Relaxed structures: InCrO2

In InCrO2, one In atom in 7 was replaced by Mg, Hg or Tl. All runs used one cell of 28 atoms, in which the atoms and the lattice relaxed.

InCrO2 (R-3m), spin-polarized, relaxed in PBEsol:
{"group": "R-3m", "cell": {"a": 2.983, "c": 19.626}, "sites": [["Cr", "3b", 0, 0, 0.5], ["In", "3a", 0, 0, 0], ["O", "6c", 0, 0, 0.1169]]}

InCrO2 (R-3m), spin-polarized, relaxed in HSE06:
{"group": "R-3m", "cell": {"a": 2.996, "c": 19.432}, "sites": [["Cr", "3b", 0, 0, 0.5], ["In", "3a", 0, 0, 0], ["O", "6c", 0, 0, 0.1155]]}

Mg substituting for In in InCrO2 (R-3m), 1 in 7, spin-polarized, relaxed in PBEsol:
{"group": "R-3", "cell": {"a": 7.867, "c": 19.47}, "sites": [["Cr", "3b", 0, 0, 0.5], ["Cr", "18f", 0.048, 0.8112, 0.1646], ["In", "18f", 0.0554, 0.8146, 0.667], ["Mg", "3a", 0, 0, 0], ["O", "6c", 0, 0, 0.1099], ["O", "18f", 0.0435, 0.8071, 0.5497], ["O", "18f", 0.0466, 0.8126, 0.7846]]}

Mg substituting for In in InCrO2 (R-3m), 1 in 7, spin-polarized, relaxed in HSE06:
{"group": "R-3", "cell": {"a": 7.935, "c": 19.258}, "sites": [["Cr", "3b", 0, 0, 0.5], ["Cr", "18f", 0.0479, 0.8107, 0.1646], ["In", "18f", 0.0491, 0.8101, 0.667], ["Mg", "3a", 0, 0, 0], ["O", "6c", 0, 0, 0.1084], ["O", "18f", 0.0435, 0.8067, 0.5511], ["O", "18f", 0.0464, 0.8122, 0.7834]]}

Hg substituting for In in InCrO2 (R-3m), 1 in 7, spin-polarized, relaxed in PBEsol:
{"group": "R-3", "cell": {"a": 7.849, "c": 19.802}, "sites": [["Cr", "3b", 0, 0, 0.5], ["Cr", "18f", 0.0477, 0.2383, 0.1676], ["Hg", "3a", 0, 0, 0], ["In", "18f", 0.0501, 0.2411, 0.6665], ["O", "6c", 0, 0, 0.1231], ["O", "18f", 0.049, 0.2416, 0.7826], ["O", "18f", 0.0496, 0.239, 0.55]]}

Hg substituting for In in InCrO2 (R-3m), 1 in 7, spin-polarized, relaxed in HSE06:
{"group": "R-3", "cell": {"a": 7.92, "c": 19.546}, "sites": [["Cr", "3b", 0, 0, 0.5], ["Cr", "18f", 0.0476, 0.81, 0.1677], ["Hg", "3a", 0, 0, 0], ["In", "18f", 0.0494, 0.8084, 0.6663], ["O", "6c", 0, 0, 0.1211], ["O", "18f", 0.0484, 0.8076, 0.7812], ["O", "18f", 0.0494, 0.8109, 0.5513]]}

Tl substituting for In in InCrO2 (R-3m), 1 in 7, spin-polarized, relaxed in PBEsol:
{"group": "R-3", "cell": {"a": 7.898, "c": 19.846}, "sites": [["Cr", "3b", 0, 0, 0.5], ["Cr", "18f", 0.0476, 0.2384, 0.1677], ["In", "18f", 0.0458, 0.2363, 0.6665], ["O", "6c", 0, 0, 0.1228], ["O", "18f", 0.0488, 0.2414, 0.7833], ["O", "18f", 0.0495, 0.2391, 0.5493], ["Tl", "3a", 0, 0, 0]]}

Tl substituting for In in InCrO2 (R-3m), 1 in 7, spin-polarized, relaxed in HSE06:
{"group": "R-3", "cell": {"a": 7.937, "c": 19.514}, "sites": [["Cr", "3b", 0, 0, 0.5], ["Cr", "18f", 0.0475, 0.8096, 0.1678], ["In", "18f", 0.0452, 0.8082, 0.6664], ["O", "6c", 0, 0, 0.1205], ["O", "18f", 0.0486, 0.8077, 0.7813], ["O", "18f", 0.0498, 0.811, 0.5512], ["Tl", "3a", 0, 0, 0]]}
